Relaxed structures: Pt2GeSn

Films of Pt2GeSn were cut with (001) or (100) faces. Each has the bulk's composition, and bare surfaces. Indices refer to the conventional cell of the ordered crystal (Pmmn). On the hexagonal axes of the simpler crystal in which Ge and Sn aren't told apart, (001) is of the type {10-10} and (100) is of the type {11-20}. The in-plane lattice was held at the bulk's, and all atoms relaxed.

Pt2GeSn (Pmmn), relaxed in optB88-vdW (CP2K):
{"group": "Pmmn", "origin": 2, "cell": {"a": 4.072, "b": 5.505, "c": 7.04}, "sites": [["Ge", "2b", 0.25, 0.75, 0.9163], ["Pt", "4e", 0.25, 0.0032, 0.2273], ["Sn", "2a", 0.25, 0.25, 0.5841]]}

The (001) surface of Pt2GeSn (Pmmn), 13.7 Å film, relaxed in r2SCAN (our DFT code):
16
Lattice="3.9839 0 0 0 5.4305 0 0 0 25.6136" pbc="T T F"
Sn 2.988 4.073 6.581
Pt 0.996 2.717 7.963
Pt 0.996 5.428 7.963
Ge 2.988 1.358 8.693
Ge 0.996 4.073 10.05
Pt 2.988 0 10.936
Pt 2.988 2.715 10.936
Sn 0.996 1.358 12.25
Sn 2.988 4.073 13.364
Pt 0.996 0 14.677
Pt 0.996 2.715 14.677
Ge 2.988 1.358 15.563
Ge 0.996 4.073 16.92
Pt 2.988 0.002 17.65
Pt 2.988 2.713 17.65
Sn 0.996 1.358 19.033

The (001) surface of Pt2GeSn (Pmmn), 13.7 Å film, relaxed in PBEsol (our DFT code):
16
Lattice="3.9736 0 0 0 5.3996 0 0 0 25.6136" pbc="T T F"
Sn 2.981 4.05 6.615
Pt 0.994 2.7 7.98
Pt 0.994 5.399 7.98
Ge 2.981 1.35 8.712
Ge 0.994 4.05 10.068
Pt 2.981 0.001 10.936
Pt 2.981 2.699 10.936
Sn 0.994 1.35 12.255
Sn 2.981 4.05 13.359
Pt 0.994 2.701 14.677
Pt 0.994 5.399 14.677
Ge 2.981 1.35 15.545
Ge 0.994 4.05 16.902
Pt 2.981 0.001 17.634
Pt 2.981 2.699 17.634
Sn 0.994 1.35 18.998

The (001) surface of Pt2GeSn (Pmmn), 13.7 Å film, relaxed in optB88-vdW (CP2K):
16
Lattice="4.072 0 0 0 5.5048 0 0 0 25.6136" pbc="T T F"
Sn 3.054 4.129 6.39
Pt 1.018 0 7.851
Pt 1.018 2.752 7.851
Ge 3.054 1.376 8.623
Ge 1.018 4.129 9.973
Pt 3.054 2.756 10.889
Pt 3.054 5.501 10.889
Sn 1.018 1.376 12.228
Sn 3.054 4.129 13.386
Pt 1.018 0.003 14.725
Pt 1.018 2.749 14.725
Ge 3.054 1.376 15.641
Ge 1.018 4.129 16.991
Pt 3.054 0 17.762
Pt 3.054 2.752 17.762
Sn 1.018 1.376 19.223

The (100) surface of Pt2GeSn (Pmmn), 11.9 Å film, relaxed in r2SCAN (our DFT code):
24
Lattice="5.4305 0 0 0 6.8995 0 0 0 22.9358" pbc="T T F"
Ge 1.358 0.553 6.443
Sn 4.073 3.104 6.391
Pt 2.737 5.442 6.77
Pt 5.409 5.442 6.77
Pt 0.008 1.63 8.383
Pt 2.708 1.63 8.383
Sn 1.358 4.026 8.513
Ge 4.073 6.381 8.605
Ge 1.358 0.613 10.378
Sn 4.073 2.899 10.418
Pt 2.726 5.334 10.551
Pt 5.42 5.334 10.551
Pt 0.011 1.566 12.385
Pt 2.705 1.566 12.385
Sn 1.358 4.001 12.518
Ge 4.073 6.287 12.558
Ge 1.358 0.519 14.33
Sn 4.073 2.874 14.423
Pt 2.723 5.27 14.553
Pt 5.423 5.27 14.553
Pt 0.021 1.458 16.166
Pt 2.694 1.458 16.166
Sn 1.358 3.796 16.545
Ge 4.073 6.347 16.492

The (100) surface of Pt2GeSn (Pmmn), 11.9 Å film, relaxed in PBEsol (our DFT code):
24
Lattice="5.3996 0 0 0 6.8726 0 0 0 22.9358" pbc="T T F"
Ge 1.35 0.592 6.425
Sn 4.05 3.126 6.416
Pt 2.719 5.457 6.79
Pt 5.38 5.457 6.79
Pt 0.007 1.632 8.376
Pt 2.692 1.632 8.376
Sn 1.35 4.025 8.526
Ge 4.05 6.367 8.639
Ge 1.35 0.624 10.363
Sn 4.05 2.896 10.415
Pt 2.709 5.324 10.566
Pt 5.391 5.324 10.566
Pt 0.009 1.549 12.37
Pt 2.691 1.549 12.37
Sn 1.35 3.977 12.521
Ge 4.05 6.249 12.573
Ge 1.35 0.506 14.297
Sn 4.05 2.848 14.409
Pt 2.707 5.241 14.56
Pt 5.392 5.241 14.56
Pt 0.019 1.416 16.145
Pt 2.68 1.416 16.145
Sn 1.35 3.747 16.52
Ge 4.05 6.281 16.511

The (100) surface of Pt2GeSn (Pmmn), 11.9 Å film, relaxed in optB88-vdW (CP2K):
24
Lattice="5.5048 0 0 0 7.0396 0 0 0 22.9358" pbc="T T F"
Sn 4.129 3.156 6.18
Ge 1.376 0.583 6.291
Pt 2.777 5.563 6.696
Pt 5.48 5.563 6.696
Pt 0.007 1.662 8.291
Pt 2.746 1.662 8.291
Sn 1.376 4.11 8.459
Ge 4.129 6.528 8.563
Ge 1.376 0.624 10.345
Sn 4.129 2.953 10.39
Pt 2.764 5.455 10.544
Pt 5.493 5.455 10.544
Pt 0.012 1.585 12.392
Pt 2.741 1.585 12.392
Sn 1.376 4.087 12.546
Ge 4.129 6.416 12.591
Ge 1.376 0.512 14.373
Sn 4.129 2.93 14.477
Pt 2.759 5.378 14.645
Pt 5.498 5.378 14.645
Pt 0.024 1.477 16.24
Pt 2.728 1.477 16.24
Ge 4.129 6.457 16.645
Sn 1.376 3.884 16.756
